Tetragonal W2IrNiCu2Al2 from first principles

This crystal was built from Ti2IrNiCu2Al2 (P-4m2) by replacing Ti by W.

How was it computed?
r2SCAN: meta-GGA DFT (our DFT code), gave the structure
HSE06: hybrid DFT (our DFT code), at the r2SCAN geometry
PBEsol: plane-wave DFT (our DFT code), relaxed for itself
PET-OMat-S: machine-learned potential, relaxed for itself

Computing times, on virtual CPUs of a shared Intel Xeon server
Method | k-points | One run
r2SCAN (our DFT code) | 9×9×6 | 2 min on 1 CPU
PBEsol (our DFT code) | 9×9×6 | 94 s on 1 CPU
r2SCAN+rVV10 (VASP) | 9×9×6 | not given
HSE06 (our DFT code) | 7×7×5 | 96 s on 4 CPUs
PET-OMat-S | n/a | under 1 s on 1 CPU
One run is the wall time to compute the 8-atom cell from scratch, at fixed geometry with those k-points, plus any analysis of its bands, orbitals and charges, which differs between methods.

The properties listed below are for a state with no moment on Ni. HSE06 tends to make a metal's bands too wide and its moments too large, so a GGA is often nearer to measurement. The density of states is a broadened average over interpolated bands, and can be 20% or more from the value at the Fermi level itself.

Where are the atoms?
data_W2IrNiCu2Al2
_symmetry_space_group_name_H-M 'P-4m2'
_symmetry_Int_Tables_number 115
_cell_length_a 4.085
_cell_length_b 4.085
_cell_length_c 6.468
_cell_angle_alpha 90
_cell_angle_beta 90
_cell_angle_gamma 90
loop_
_atom_site_label
_atom_site_fract_x
_atom_site_fract_y
_atom_site_fract_z
Al1 0.5 0 0.2373
W1 0 0.5 0.2425
Ni1 0 0 0
Cu1 0.5 0.5 0
Cu2 0 0 0.5
Ir1 0.5 0.5 0.5

What is known of its stability?
At 0 K, PBEsol finds an imaginary vibration in a supercell of 144 atoms, which may only come from too few k-points.

What does the calculation predict?
Property | r2SCAN | HSE06 | PBEsol | PET-OMat-S
Formation energy (eV/atom) | −0.014 | n/a | −0.017 | −0.017
Volume per atom (Å³) | 13.49 | n/a | 13.37 | 13.76
Bulk modulus (GPa) | n/a | n/a | 224 | 197
Density of states at E_F (states/eV per atom) | 0.73 | 0.55 | 0.77 | n/a
Shear modulus (GPa) | n/a | n/a | 47 | 45
Debye temperature from elasticity (K) | n/a | n/a | 276 | 272

It has no band gap in r2SCAN. It has none in HSE06 either.